Crystal record: In8N7As (Cm)

The starting structure is that of InN (P6_3mc), with 1/8 of the N replaced by As in one ordered arrangement.

How was it computed?
VASP relaxed the cell in PBE, with PBE PAW potentials (N, As, In_d), a 520 eV cutoff, Gaussian smearing of 0.1 eV. A copy was also relaxed with the machine-learned potential PET-MAD-S 1.6.

Computing times, on virtual CPUs of a shared Intel Xeon (Granite Rapids) server
Method | k-points | One run
PBE (VASP) | 8×5×8 | 4.5 min on 12 CPUs
PET-MAD-S 1.6 | n/a | under 1 s on 1 CPU
One run is the wall time to compute the 16-atom cell from scratch, at fixed geometry with those k-points, plus any analysis of its bands, orbitals and charges, which differs between methods.

The density of states is a broadened average over interpolated bands, and can be 20% or more from the value at the Fermi level itself. The k-mesh alone can make changes of about 3% in the density of states, so its trend here is hardly resolved.

Where are the atoms?
The crystal is monoclinic (Cm). Its primitive cell in POSCAR format:
In8N7As
1.0
0 -3.6285 0
-6.403 0 0.0003
-3.179 1.8142 -12.0156
N As In
7 1 8
Direct
0.7161 0.6103 0.4323
0.0926 0.574 0.1852
0.2121 0.1345 0.4242
0.5979 0.0647 0.1958
0.4772 0.8621 0.9544
0.9748 0.352 0.9495
0.3458 0.3215 0.6916
0.839 0.8219 0.678
0.6236 0.7017 0.2473
0.0013 0.6614 0.0026
0.1213 0.2203 0.2426
0.5066 0.16 0.0132
0.3875 0.9826 0.775
0.7313 0.937 0.4627
0.8824 0.4196 0.7648
0.2504 0.4163 0.5009

What is known of its stability?
At 0 K, PET-MAD-S 1.6 finds no imaginary vibration in a supercell of 64 atoms. In PBE it is unstable against its elements.

What does the calculation predict?
Property | Method and value
Formation energy (eV/atom) | PBE gives 0.145, PET-MAD-S 1.6 gives −0.060
Volume per atom (Å³) | PBE gives 17.45, PET-MAD-S 1.6 gives 16.82
Bulk modulus (GPa) | PET-MAD-S 1.6 gives 120
Density of states within 0.4 eV of E_F (states/eV per atom) | PBE gives 0.06

It has no band gap in PBE, and the states at the Fermi level are mainly N p and As p.